Relaxed structures: NaCl

In NaCl, every Na atom was replaced by Li, Rb or Cs. Each began in the structure of NaCl, and the atoms and the lattice relaxed within its symmetry.

RbCl (Fm-3m), relaxed in r2SCAN (GPAW):
{"group": "Fm-3m", "cell": {"a": 6.593}, "sites": [["Cl", "4b", 0, 0, 0.5], ["Rb", "4a", 0, 0, 0]]}

CsCl (Fm-3m), relaxed in r2SCAN (GPAW):
{"group": "Fm-3m", "cell": {"a": 6.99}, "sites": [["Cl", "4b", 0, 0, 0.5], ["Cs", "4a", 0, 0, 0]]}
